Relaxed structures: La5Y3S8

In La5Y3S8, one La atom in 10 (site 1 of 3) was replaced by Sr, Ba or Nd. All runs used one cell of 32 atoms, in which the atoms and the lattice relaxed.

La5Y3S8 (R-3m), relaxed in PBEsol (our DFT code):
{"group": "R-3m", "cell": {"a": 7.962, "c": 19.972}, "sites": [["La", "3a", 0, 0, 0], ["La", "3b", 0, 0, 0.5], ["La", "9d", 0, 0.5, 0.5], ["S", "6c", 0, 0, 0.2566], ["S", "18h", 0.0093, 0.5046, 0.2547], ["Y", "9e", 0, 0.5, 0]]}

La5Y3S8 (R-3m), relaxed in vdW-DF3-opt2 (Quantum ESPRESSO):
{"group": "R-3m", "cell": {"a": 8.011, "c": 20.112}, "sites": [["La", "3a", 0, 0, 0], ["La", "3b", 0, 0, 0.5], ["La", "9d", 0, 0.5, 0.5], ["S", "6c", 0, 0, 0.2568], ["S", "18h", 0.0095, 0.5047, 0.2548], ["Y", "9e", 0, 0.5, 0]]}

La5Y3S8 (R-3m), relaxed in r2SCAN+D3(BJ)-ATM (our DFT code):
{"group": "R-3m", "cell": {"a": 8.041, "c": 20.17}, "sites": [["La", "3a", 0, 0, 0], ["La", "3b", 0, 0, 0.5], ["La", "9d", 0, 0.5, 0.5], ["S", "6c", 0, 0, 0.2571], ["S", "18h", 0.0099, 0.5049, 0.255], ["Y", "9e", 0, 0.5, 0]]}

La5Y3S8 (R-3m), relaxed in HSE06 (our DFT code):
{"group": "R-3m", "cell": {"a": 8.065, "c": 20.01}, "sites": [["La", "3a", 0, 0, 0], ["La", "3b", 0, 0, 0.5], ["La", "9d", 0, 0.5, 0.5], ["S", "6c", 0, 0, 0.2571], ["S", "18h", 0.01, 0.505, 0.2551], ["Y", "9e", 0, 0.5, 0]]}

Sr substituting for La (site 1 of 3) in La5Y3S8 (R-3m), 1 in 10, relaxed in r2SCAN (our DFT code):
{"group": "R-3m", "cell": {"a": 8.089, "c": 40.39}, "sites": [["La", "3b", 0, 0, 0.5], ["La", "6c", 0, 0, 0.2496], ["La", "18h", 0.0034, 0.5017, 0.2499], ["S", "6c", 0, 0, 0.1283], ["S", "6c", 0, 0, 0.3712], ["S", "18h", 0.0093, 0.5046, 0.3726], ["S", "18h", 0.0102, 0.5051, 0.8724], ["Sr", "3a", 0, 0, 0], ["Y", "9d", 0, 0.5, 0.5], ["Y", "9e", 0, 0.5, 0]]}

Sr substituting for La (site 1 of 3) in La5Y3S8 (R-3m), 1 in 10, relaxed in PBEsol (our DFT code):
{"group": "R-3m", "cell": {"a": 7.98, "c": 39.844}, "sites": [["La", "3b", 0, 0, 0.5], ["La", "6c", 0, 0, 0.2496], ["La", "18h", 0.0022, 0.5011, 0.2499], ["S", "6c", 0, 0, 0.1281], ["S", "6c", 0, 0, 0.3716], ["S", "18h", 0.0088, 0.5044, 0.3727], ["S", "18h", 0.0092, 0.5046, 0.8726], ["Sr", "3a", 0, 0, 0], ["Y", "9d", 0, 0.5, 0.5], ["Y", "9e", 0, 0.5, 0]]}

Sr substituting for La (site 1 of 3) in La5Y3S8 (R-3m), 1 in 10, relaxed in vdW-DF3-opt2 (Quantum ESPRESSO):
{"group": "R-3m", "cell": {"a": 8.03, "c": 40.113}, "sites": [["La", "3b", 0, 0, 0.5], ["La", "6c", 0, 0, 0.2497], ["La", "18h", 0.0021, 0.5011, 0.2499], ["S", "6c", 0, 0, 0.1282], ["S", "6c", 0, 0, 0.3715], ["S", "18h", 0.0088, 0.5044, 0.3726], ["S", "18h", 0.0095, 0.5048, 0.8725], ["Sr", "3a", 0, 0, 0], ["Y", "9d", 0, 0.5, 0.5], ["Y", "9e", 0, 0.5, 0]]}

Sr substituting for La (site 1 of 3) in La5Y3S8 (R-3m), 1 in 10, relaxed in r2SCAN+D3(BJ)-ATM (our DFT code):
{"group": "R-3m", "cell": {"a": 8.059, "c": 40.228}, "sites": [["La", "3b", 0, 0, 0.5], ["La", "6c", 0, 0, 0.2496], ["La", "18h", 0.003, 0.5015, 0.2499], ["S", "6c", 0, 0, 0.1283], ["S", "6c", 0, 0, 0.3713], ["S", "18h", 0.0091, 0.5045, 0.3726], ["S", "18h", 0.0101, 0.505, 0.8724], ["Sr", "3a", 0, 0, 0], ["Y", "9d", 0, 0.5, 0.5], ["Y", "9e", 0, 0.5, 0]]}

Sr substituting for La (site 1 of 3) in La5Y3S8 (R-3m), 1 in 10, relaxed in HSE06 (our DFT code):
{"group": "R-3m", "cell": {"a": 8.093, "c": 39.845}, "sites": [["La", "3b", 0, 0, 0.5], ["La", "6c", 0, 0, 0.2493], ["La", "18h", 0.0058, 0.5029, 0.2495], ["S", "6c", 0, 0, 0.128], ["S", "6c", 0, 0, 0.3712], ["S", "18h", 0.0087, 0.5044, 0.3728], ["S", "18h", 0.0106, 0.5053, 0.8722], ["Sr", "3a", 0, 0, 0], ["Y", "9d", 0, 0.5, 0.5], ["Y", "9e", 0, 0.5, 0]]}

Ba substituting for La (site 1 of 3) in La5Y3S8 (R-3m), 1 in 10, relaxed in r2SCAN (our DFT code):
{"group": "R-3m", "cell": {"a": 8.137, "c": 40.423}, "sites": [["Ba", "3a", 0, 0, 0], ["La", "3b", 0, 0, 0.5], ["La", "6c", 0, 0, 0.2482], ["La", "18h", 0.0033, 0.5017, 0.2497], ["S", "6c", 0, 0, 0.1284], ["S", "6c", 0, 0, 0.3714], ["S", "18h", 0.0088, 0.5044, 0.872], ["S", "18h", 0.0192, 0.5096, 0.3739], ["Y", "9d", 0, 0.5, 0.5], ["Y", "9e", 0, 0.5, 0]]}

Ba substituting for La (site 1 of 3) in La5Y3S8 (R-3m), 1 in 10, relaxed in PBEsol (our DFT code):
{"group": "R-3m", "cell": {"a": 8.022, "c": 39.912}, "sites": [["Ba", "3a", 0, 0, 0], ["La", "3b", 0, 0, 0.5], ["La", "6c", 0, 0, 0.2481], ["La", "18h", 0.0021, 0.5011, 0.2497], ["S", "6c", 0, 0, 0.1282], ["S", "6c", 0, 0, 0.3717], ["S", "18h", 0.0076, 0.5038, 0.8722], ["S", "18h", 0.0186, 0.5093, 0.374], ["Y", "9d", 0, 0.5, 0.5], ["Y", "9e", 0, 0.5, 0]]}

Ba substituting for La (site 1 of 3) in La5Y3S8 (R-3m), 1 in 10, relaxed in vdW-DF3-opt2 (Quantum ESPRESSO):
{"group": "R-3m", "cell": {"a": 8.076, "c": 40.179}, "sites": [["Ba", "3a", 0, 0, 0], ["La", "3b", 0, 0, 0.5], ["La", "6c", 0, 0, 0.248], ["La", "18h", 0.0022, 0.5011, 0.2497], ["S", "6c", 0, 0, 0.1283], ["S", "6c", 0, 0, 0.3716], ["S", "18h", 0.0078, 0.5039, 0.8721], ["S", "18h", 0.0194, 0.5097, 0.374], ["Y", "9d", 0, 0.5, 0.5], ["Y", "9e", 0, 0.5, 0]]}

Ba substituting for La (site 1 of 3) in La5Y3S8 (R-3m), 1 in 10, relaxed in r2SCAN+D3(BJ)-ATM (our DFT code):
{"group": "R-3m", "cell": {"a": 8.108, "c": 40.249}, "sites": [["Ba", "3a", 0, 0, 0], ["La", "3b", 0, 0, 0.5], ["La", "6c", 0, 0, 0.2482], ["La", "18h", 0.0028, 0.5014, 0.2497], ["S", "6c", 0, 0, 0.1284], ["S", "6c", 0, 0, 0.3714], ["S", "18h", 0.0085, 0.5043, 0.872], ["S", "18h", 0.0191, 0.5095, 0.3738], ["Y", "9d", 0, 0.5, 0.5], ["Y", "9e", 0, 0.5, 0]]}

Ba substituting for La (site 1 of 3) in La5Y3S8 (R-3m), 1 in 10, relaxed in HSE06 (our DFT code):
{"group": "R-3m", "cell": {"a": 8.144, "c": 39.837}, "sites": [["Ba", "3a", 0, 0, 0], ["La", "3b", 0, 0, 0.5], ["La", "6c", 0, 0, 0.2479], ["La", "18h", 0.0055, 0.5027, 0.2493], ["S", "6c", 0, 0, 0.1281], ["S", "6c", 0, 0, 0.3714], ["S", "18h", 0.0092, 0.5046, 0.8719], ["S", "18h", 0.0184, 0.5092, 0.374], ["Y", "9d", 0, 0.5, 0.5], ["Y", "9e", 0, 0.5, 0]]}
